Relaxed structures: Al2SeS

Biaxial strain was applied to Al2SeS in the (0001) plane. Positive strain is tensile. Indices refer to the conventional cell of the ordered crystal (P-6m2). The atoms and the rest of the lattice relaxed, so that the only stress is the imposed one.

Al2SeS (P-6m2), -1.2% biaxial strain in the (0001) plane, relaxed in PBE+D3(BJ) (VASP):
{"group": "P-6m2", "cell": {"a": 3.593, "c": 16.083}, "sites": [["Al", "2g", 0, 0, 0.0797], ["Al", "2i", "2/3", "1/3", 0.42], ["S", "2g", 0, 0, 0.3549], ["Se", "2h", "1/3", "2/3", 0.1567]]}

Al2SeS (P-6m2), -2.4% biaxial strain in the (0001) plane, relaxed in PBE+D3(BJ) (VASP):
{"group": "P-6m2", "cell": {"a": 3.549, "c": 16.176}, "sites": [["Al", "2g", 0, 0, 0.0793], ["Al", "2i", "2/3", "1/3", 0.4204], ["S", "2g", 0, 0, 0.3543], ["Se", "2h", "1/3", "2/3", 0.1571]]}

Al2SeS (P-6m2), -3.6% biaxial strain in the (0001) plane, relaxed in PBE+D3(BJ) (VASP):
{"group": "P-6m2", "cell": {"a": 3.506, "c": 16.264}, "sites": [["Al", "2g", 0, 0, 0.0789], ["Al", "2i", "2/3", "1/3", 0.4208], ["S", "2g", 0, 0, 0.3538], ["Se", "2h", "1/3", "2/3", 0.1575]]}

Al2SeS (P-6m2), -3.6% biaxial strain in the (0001) plane, other dimensions held, relaxed in PBE+D3(BJ) (VASP):
{"group": "P-6m2", "cell": {"a": 3.506, "c": 15.978}, "sites": [["Al", "2g", 0, 0, 0.08], ["Al", "2i", "2/3", "1/3", 0.4197], ["S", "2g", 0, 0, 0.3517], ["Se", "2h", "1/3", "2/3", 0.1597]]}
